Relaxed structures: Ti2Si2MoC5

In Ti2Si2MoC5, every Mo atom was replaced by Cr or W. Each began in the structure of Ti2Si2MoC5, and the atoms and the lattice relaxed within its symmetry.

Ti2Si2MoC5 (P3m1), relaxed in r2SCAN (VASP):
{"group": "P3m1", "cell": {"a": 3.189, "c": 13.598}, "sites": [["C", "1a", 0, 0, 0.55], ["C", "1a", 0, 0, 0.94], ["C", "1b", "1/3", "2/3", 0.1565], ["C", "1b", "1/3", "2/3", 0.7604], ["C", "1c", "2/3", "1/3", 0.3396], ["Mo", "1b", "1/3", "2/3", 0.0031], ["Si", "1a", 0, 0, 0.7981], ["Si", "1c", "2/3", "1/3", 0.2014], ["Ti", "1a", 0, 0, 0.3981], ["Ti", "1b", "1/3", "2/3", 0.6028]]}

Ti2Si2MoC5 (P3m1), relaxed in PBEsol (GPAW):
{"group": "P3m1", "cell": {"a": 3.175, "c": 13.553}, "sites": [["C", "1a", 0, 0, 0.5501], ["C", "1a", 0, 0, 0.9402], ["C", "1b", "1/3", "2/3", 0.1556], ["C", "1b", "1/3", "2/3", 0.7598], ["C", "1c", "2/3", "1/3", 0.3401], ["Mo", "1b", "1/3", "2/3", 0.0037], ["Si", "1a", 0, 0, 0.7973], ["Si", "1c", "2/3", "1/3", 0.2014], ["Ti", "1a", 0, 0, 0.3991], ["Ti", "1b", "1/3", "2/3", 0.6026]]}

Ti2Si2MoC5 (P3m1), relaxed in vdW-DF3-opt1 (Quantum ESPRESSO):
{"group": "P3m1", "cell": {"a": 3.179, "c": 13.595}, "sites": [["C", "1a", 0, 0, 0.5501], ["C", "1a", 0, 0, 0.9397], ["C", "1b", "1/3", "2/3", 0.1563], ["C", "1b", "1/3", "2/3", 0.7594], ["C", "1c", "2/3", "1/3", 0.3404], ["Mo", "1b", "1/3", "2/3", 0.0037], ["Si", "1a", 0, 0, 0.797], ["Si", "1c", "2/3", "1/3", 0.2018], ["Ti", "1a", 0, 0, 0.3993], ["Ti", "1b", "1/3", "2/3", 0.6024]]}

Ti2Si2CrC5 (P3m1), spin-polarized, relaxed in PBEsol (GPAW):
{"group": "P3m1", "cell": {"a": 3.176, "c": 13.147}, "sites": [["C", "1a", 0, 0, 0.5515], ["C", "1a", 0, 0, 0.9527], ["C", "1b", "1/3", "2/3", 0.1468], ["C", "1b", "1/3", "2/3", 0.7672], ["C", "1c", "2/3", "1/3", 0.3346], ["Cr", "1b", "1/3", "2/3", 0.9975], ["Si", "1a", 0, 0, 0.8073], ["Si", "1c", "2/3", "1/3", 0.1901], ["Ti", "1a", 0, 0, 0.3956], ["Ti", "1b", "1/3", "2/3", 0.6066]]}

Ti2Si2WC5 (P3m1), relaxed in PBEsol (GPAW):
{"group": "P3m1", "cell": {"a": 3.172, "c": 13.599}, "sites": [["C", "1a", 0, 0, 0.5499], ["C", "1a", 0, 0, 0.9403], ["C", "1b", "1/3", "2/3", 0.156], ["C", "1b", "1/3", "2/3", 0.7593], ["C", "1c", "2/3", "1/3", 0.3402], ["Si", "1a", 0, 0, 0.796], ["Si", "1c", "2/3", "1/3", 0.2024], ["Ti", "1a", 0, 0, 0.3996], ["Ti", "1b", "1/3", "2/3", 0.602], ["W", "1b", "1/3", "2/3", 0.0044]]}

Ti2Si2WC5 (P3m1), relaxed in vdW-DF3-opt1 (Quantum ESPRESSO):
{"group": "P3m1", "cell": {"a": 3.177, "c": 13.642}, "sites": [["C", "1a", 0, 0, 0.5499], ["C", "1a", 0, 0, 0.9395], ["C", "1b", "1/3", "2/3", 0.1568], ["C", "1b", "1/3", "2/3", 0.7588], ["C", "1c", "2/3", "1/3", 0.3406], ["Si", "1a", 0, 0, 0.7956], ["Si", "1c", "2/3", "1/3", 0.2029], ["Ti", "1a", 0, 0, 0.3997], ["Ti", "1b", "1/3", "2/3", 0.6018], ["W", "1b", "1/3", "2/3", 0.0045]]}
